Relaxed structures: ZrRhCuSi2

In ZrRhCuSi2, every Zr atom was replaced by Sc, Ti or Hf. Each began in the structure of ZrRhCuSi2, and the atoms and the lattice relaxed within its symmetry.

ZrRhCuSi2 (I-4m2), relaxed in BEEF-vdW (VASP):
{"group": "I-4m2", "cell": {"a": 3.793, "c": 10.443}, "sites": [["Cu", "2d", 0, 0.5, 0.75], ["Rh", "2c", 0, 0.5, 0.25], ["Si", "4e", 0, 0, 0.3899], ["Zr", "2a", 0, 0, 0]]}

ZrRhCuSi2 (I-4m2), relaxed in revTPSS (VASP):
{"group": "I-4m2", "cell": {"a": 3.744, "c": 10.361}, "sites": [["Cu", "2d", 0, 0.5, 0.75], ["Rh", "2c", 0, 0.5, 0.25], ["Si", "4e", 0, 0, 0.3895], ["Zr", "2a", 0, 0, 0]]}

ScRhCuSi2 (I-4m2), relaxed in PBEsol (our DFT code):
{"group": "I-4m2", "cell": {"a": 3.822, "c": 10.068}, "sites": [["Cu", "2d", 0, 0.5, 0.75], ["Rh", "2c", 0, 0.5, 0.25], ["Sc", "2a", 0, 0, 0], ["Si", "4e", 0, 0, 0.3869]]}

ScRhCuSi2 (I-4m2), relaxed in BEEF-vdW (VASP):
{"group": "I-4m2", "cell": {"a": 3.87, "c": 10.186}, "sites": [["Cu", "2d", 0, 0.5, 0.75], ["Rh", "2c", 0, 0.5, 0.25], ["Sc", "2a", 0, 0, 0], ["Si", "4e", 0, 0, 0.3882]]}

ScRhCuSi2 (I-4m2), relaxed in revTPSS (VASP):
{"group": "I-4m2", "cell": {"a": 3.81, "c": 10.134}, "sites": [["Cu", "2d", 0, 0.5, 0.75], ["Rh", "2c", 0, 0.5, 0.25], ["Sc", "2a", 0, 0, 0], ["Si", "4e", 0, 0, 0.388]]}

TiRhCuSi2 (I-4m2), relaxed in PBEsol (our DFT code):
{"group": "I-4m2", "cell": {"a": 3.633, "c": 10.448}, "sites": [["Cu", "2d", 0, 0.5, 0.75], ["Rh", "2c", 0, 0.5, 0.25], ["Si", "4e", 0, 0, 0.3925], ["Ti", "2a", 0, 0, 0]]}

TiRhCuSi2 (I-4m2), relaxed in BEEF-vdW (VASP):
{"group": "I-4m2", "cell": {"a": 3.681, "c": 10.549}, "sites": [["Cu", "2d", 0, 0.5, 0.75], ["Rh", "2c", 0, 0.5, 0.25], ["Si", "4e", 0, 0, 0.3933], ["Ti", "2a", 0, 0, 0]]}

TiRhCuSi2 (I-4m2), relaxed in revTPSS (VASP):
{"group": "I-4m2", "cell": {"a": 3.624, "c": 10.472}, "sites": [["Cu", "2d", 0, 0.5, 0.75], ["Rh", "2c", 0, 0.5, 0.25], ["Si", "4e", 0, 0, 0.3932], ["Ti", "2a", 0, 0, 0]]}

HfRhCuSi2 (I-4m2), relaxed in PBEsol (our DFT code):
{"group": "I-4m2", "cell": {"a": 3.724, "c": 10.337}, "sites": [["Cu", "2d", 0, 0.5, 0.75], ["Hf", "2a", 0, 0, 0], ["Rh", "2c", 0, 0.5, 0.25], ["Si", "4e", 0, 0, 0.3899]]}

HfRhCuSi2 (I-4m2), relaxed in BEEF-vdW (VASP):
{"group": "I-4m2", "cell": {"a": 3.768, "c": 10.446}, "sites": [["Cu", "2d", 0, 0.5, 0.75], ["Hf", "2a", 0, 0, 0], ["Rh", "2c", 0, 0.5, 0.25], ["Si", "4e", 0, 0, 0.391]]}

HfRhCuSi2 (I-4m2), relaxed in revTPSS (VASP):
{"group": "I-4m2", "cell": {"a": 3.714, "c": 10.369}, "sites": [["Cu", "2d", 0, 0.5, 0.75], ["Hf", "2a", 0, 0, 0], ["Rh", "2c", 0, 0.5, 0.25], ["Si", "4e", 0, 0, 0.3907]]}

TiRhCuSi2 (I-4m2), held on the lattice of ZrRhCuSi2, relaxed in r2SCAN (our DFT code):
{"group": "I-4m2", "cell": {"a": 3.774, "c": 10.332}, "sites": [["Cu", "2d", 0, 0.5, 0.75], ["Rh", "2c", 0, 0.5, 0.25], ["Si", "4e", 0, 0, 0.3895], ["Ti", "2a", 0, 0, 0]]}

TiRhCuSi2 (I-4m2), held on the lattice of ZrRhCuSi2, relaxed in PBEsol (our DFT code):
{"group": "I-4m2", "cell": {"a": 3.747, "c": 10.329}, "sites": [["Cu", "2d", 0, 0.5, 0.75], ["Rh", "2c", 0, 0.5, 0.25], ["Si", "4e", 0, 0, 0.3899], ["Ti", "2a", 0, 0, 0]]}

TiRhCuSi2 (I-4m2), held on the lattice of ZrRhCuSi2, relaxed in BEEF-vdW (VASP):
{"group": "I-4m2", "cell": {"a": 3.793, "c": 10.444}, "sites": [["Cu", "2d", 0, 0.5, 0.75], ["Rh", "2c", 0, 0.5, 0.25], ["Si", "4e", 0, 0, 0.3909], ["Ti", "2a", 0, 0, 0]]}

TiRhCuSi2 (I-4m2), held on the lattice of ZrRhCuSi2, relaxed in revTPSS (VASP):
{"group": "I-4m2", "cell": {"a": 3.744, "c": 10.36}, "sites": [["Cu", "2d", 0, 0.5, 0.75], ["Rh", "2c", 0, 0.5, 0.25], ["Si", "4e", 0, 0, 0.3906], ["Ti", "2a", 0, 0, 0]]}
